Crystal record: MgEu2Hg2 (P4/mbm)

The starting structure is that of Sc2Cu2In (P4/mbm), with Sc replaced by Eu, Cu replaced by Hg, and In replaced by Mg.

VASP relaxed the atoms and the lattice in PBE+U, with PBE PAW potentials (Mg, Eu, Hg), a 520 eV cutoff, Gaussian smearing of 0.1 eV, U = 6 eV on Eu f and 3×3×6 k-points along the computed cell's own vectors. The spins are collinear and spin–orbit coupling is left out, so no moment has an orbital part. An atom's moment is the part within a sphere round it, so the atoms' moments needn't add up to the cell's. In a test, a search of spin orders like the one below ended with antiparallel spins for three in four known antiferromagnets, and with parallel ones for seven in eight ferromagnets.

Computing times, on virtual CPUs of a shared Intel Xeon server
Method | k-points | Work | Runs | Total CPU time
PBE+U (VASP) | 3×3×6 | 1 cell of 10 atoms, relaxed | 9 | 15 h
A total includes any relaxation, mostly from another method's geometry, and further runs for band edges, spin states, other properties or references, whose cells and meshes can differ.

The atoms moved far, or the cell changed much in shape, as it relaxed. So its bonds may not be those of the starting structure. The PBE+U formation energy is against the pure elements, each relaxed by the same method, and has no fitted corrections. In a test on known compounds, such values lay typically 0.05 eV per atom from measured enthalpies, and over 0.18 in one case of ten. It doesn't show whether the crystal is stable against other compounds.

The crystal is tetragonal (P4/mbm). Its 10-atom cell in POSCAR format:
MgEu2Hg2
1.0
8.0525 0 0
0 8.0525 0
0 0 4.7914
Mg Eu Hg
2 4 4
Direct
0 0 0.5
0.5 0.5 0.5
0.168 0.332 0
0.832 0.668 0
0.668 0.168 0
0.332 0.832 0
0.3625 0.1375 0.5
0.6375 0.8625 0.5
0.8625 0.3625 0.5
0.1375 0.6375 0.5

Spin moments in μB, in the same order of atoms:
PBE+U: 0.00 0.00 6.81 6.81 6.81 6.81 0.04 0.04 0.04 0.04

Net spin moment of the 10-atom cell: PBE+U gives 30.19 μB
Formation energy: PBE+U gives −0.398 eV/atom
Volume: PBE+U gives 31.07 Å³ per atom

In PBE+U the state given has parallel spins, and no gap or one of under 0.1 eV. Its spins started with sizes of 7 μB on Eu. The crystal was first relaxed from a start with parallel spins, and two other patterns of signs were then tried at that geometry. The first state is the one given. The nearest other had antiparallel spins that cancel, and lay 34 meV per atom of Eu above it. An order that wasn't tried may lie lower. The relaxation kept the symmetry of the atoms and their starting spins. Any distortions of under 0.02 Å were then averaged out.